Relaxed structures: AuSbTe2

In AuSbTe2, one Au atom in 7 was replaced by Ag or Pb. All runs used one cell of 28 atoms, in which the atoms and the lattice relaxed.

AuSbTe2 (R3m), relaxed in PBE+D3(BJ) (VASP):
{"group": "R3m", "cell": {"a": 4.147, "c": 21.381}, "sites": [["Au", "3a", 0, 0, 0.625], ["Sb", "3a", 0, 0, 0.3638], ["Te", "3a", 0, 0, 0.1203], ["Te", "3a", 0, 0, 0.8909]]}

Ag substituting for Au in AuSbTe2 (R3m), 1 in 7, relaxed in PBE+D3(BJ) (VASP):
{"group": "R3", "cell": {"a": 11.02, "c": 21.254}, "sites": [["Ag", "3a", 0, 0, 0.9099], ["Au", "9b", 0.0472, 0.2372, 0.5771], ["Au", "9b", 0.143, 0.7131, 0.9105], ["Sb", "3a", 0, 0, 0.6482], ["Sb", "9b", 0.0479, 0.2375, 0.3157], ["Sb", "9b", 0.1381, 0.7146, 0.6513], ["Te", "3a", 0, 0, 0.1754], ["Te", "3a", 0, 0, 0.4055], ["Te", "9b", 0.0479, 0.2404, 0.844], ["Te", "9b", 0.0484, 0.2379, 0.0725], ["Te", "9b", 0.1426, 0.714, 0.4063], ["Te", "9b", 0.1426, 0.7143, 0.1763]]}

Pb substituting for Au in AuSbTe2 (R3m), 1 in 7, relaxed in PBE+D3(BJ) (VASP):
{"group": "R3", "cell": {"a": 11.037, "c": 21.679}, "sites": [["Au", "9b", 0.047, 0.2378, 0.5757], ["Au", "9b", 0.1386, 0.7076, 0.9117], ["Pb", "3a", 0, 0, 0.9116], ["Sb", "3a", 0, 0, 0.644], ["Sb", "9b", 0.0419, 0.2363, 0.3166], ["Sb", "9b", 0.1192, 0.7205, 0.6558], ["Te", "3a", 0, 0, 0.1797], ["Te", "3a", 0, 0, 0.4039], ["Te", "9b", 0.0544, 0.2549, 0.8415], ["Te", "9b", 0.0554, 0.2352, 0.0702], ["Te", "9b", 0.1433, 0.7147, 0.175], ["Te", "9b", 0.1579, 0.7274, 0.407]]}
